Relaxed structures: MgPbCSe

Films of MgPbCSe with (11-20) faces were cut to different thicknesses. Each has the bulk's composition, and bare surfaces. Indices refer to the conventional cell of the ordered crystal (R3m). The in-plane lattice was held at the bulk's, and all atoms relaxed.

The (11-20) surface of MgPbCSe (R3m), 3.9 Å film, relaxed in PBEsol (Quantum ESPRESSO):
8
Lattice="7.1928 0.0015 0 -2.1303 6.4344 0 0 0 14.9581" pbc="T T F"
Se -0.621 3.06 6.39
C 1.547 6.324 6.481
Pb 5.534 0.619 6.991
Mg 2.4 1.26 7.456
Mg 1.335 4.477 7.502
Pb 4.469 3.836 7.967
C 2.612 3.107 8.477
Se -1.687 6.277 8.568

The (11-20) surface of MgPbCSe (R3m), 5.9 Å film, relaxed in PBEsol (Quantum ESPRESSO) (doubtful: the cells may differ in a second way, such as a distortion that only some of them made, so their differences needn't come from the stated change):
12
Lattice="7.1928 0.0015 0 -2.1303 6.4344 0 0 0 16.9161" pbc="T T F"
Se -0.758 3.295 5.662
Pb 5.902 0.682 6.204
Mg 1.216 4.194 6.999
C 1.738 6.352 7.822
Mg 2.178 1.301 8.458
C 2.409 3.326 8.458
Pb 4.61 3.431 8.458
Se -2.009 6.334 8.458
C 1.738 6.352 9.094
Mg 1.216 4.194 9.917
Pb 5.902 0.682 10.712
Se -0.758 3.295 11.254
